Relaxed structures: W2CSi

Hydrostatic pressure was applied to W2CSi. The atoms and the lattice relaxed at each pressure.

W2CSi (R-3m), at 1.5 GPa, relaxed in r2SCAN:
{"group": "R-3m", "cell": {"a": 2.896, "c": 20.704}, "sites": [["C", "3a", 0, 0, 0], ["Si", "3b", 0, 0, 0.5], ["W", "6c", 0, 0, 0.2691]]}

W2CSi (R-3m), at 1.5 GPa, relaxed in PBEsol:
{"group": "R-3m", "cell": {"a": 2.931, "c": 20.207}, "sites": [["C", "3a", 0, 0, 0], ["Si", "3b", 0, 0, 0.5], ["W", "6c", 0, 0, 0.271]]}

W2CSi (R-3m), at 3 GPa, relaxed in r2SCAN:
{"group": "R-3m", "cell": {"a": 2.889, "c": 20.684}, "sites": [["C", "3a", 0, 0, 0], ["Si", "3b", 0, 0, 0.5], ["W", "6c", 0, 0, 0.269]]}

W2CSi (R-3m), at 3 GPa, relaxed in PBEsol:
{"group": "R-3m", "cell": {"a": 2.922, "c": 20.214}, "sites": [["C", "3a", 0, 0, 0], ["Si", "3b", 0, 0, 0.5], ["W", "6c", 0, 0, 0.2708]]}

W2CSi (R-3m), at 4.5 GPa, relaxed in r2SCAN:
{"group": "R-3m", "cell": {"a": 2.883, "c": 20.662}, "sites": [["C", "3a", 0, 0, 0], ["Si", "3b", 0, 0, 0.5], ["W", "6c", 0, 0, 0.2689]]}

W2CSi (R-3m), at 4.5 GPa, relaxed in PBEsol:
{"group": "R-3m", "cell": {"a": 2.883, "c": 20.518}, "sites": [["C", "3a", 0, 0, 0], ["Si", "3b", 0, 0, 0.5], ["W", "6c", 0, 0, 0.2694]]}
